Relaxed structures: CdSe

A uniaxial stress strained CdSe along [111]. Positive strain is tensile. The atoms and the rest of the lattice relaxed, so that the only stress is the imposed one.

CdSe (Fm-3m), +1.2% uniaxial strain along [111], relaxed in PBE (VASP):
{"group": "R-3m", "cell": {"a": 4.045, "c": 10.066}, "sites": [["Cd", "3a", 0, 0, 0], ["Se", "3b", 0, 0, 0.5]]}

CdSe (Fm-3m), +2.4% uniaxial strain along [111], relaxed in PBE (VASP):
{"group": "R-3m", "cell": {"a": 4.03, "c": 10.186}, "sites": [["Cd", "3a", 0, 0, 0], ["Se", "3b", 0, 0, 0.5]]}

CdSe (Fm-3m), +3.6% uniaxial strain along [111], relaxed in PBE (VASP):
{"group": "R-3m", "cell": {"a": 4.016, "c": 10.305}, "sites": [["Cd", "3a", 0, 0, 0], ["Se", "3b", 0, 0, 0.5]]}

CdSe (Fm-3m), +3.6% uniaxial strain along [111], other dimensions held, relaxed in PBE (VASP):
{"group": "R-3m", "cell": {"a": 4.061, "c": 10.305}, "sites": [["Cd", "3a", 0, 0, 0], ["Se", "3b", 0, 0, 0.5]]}
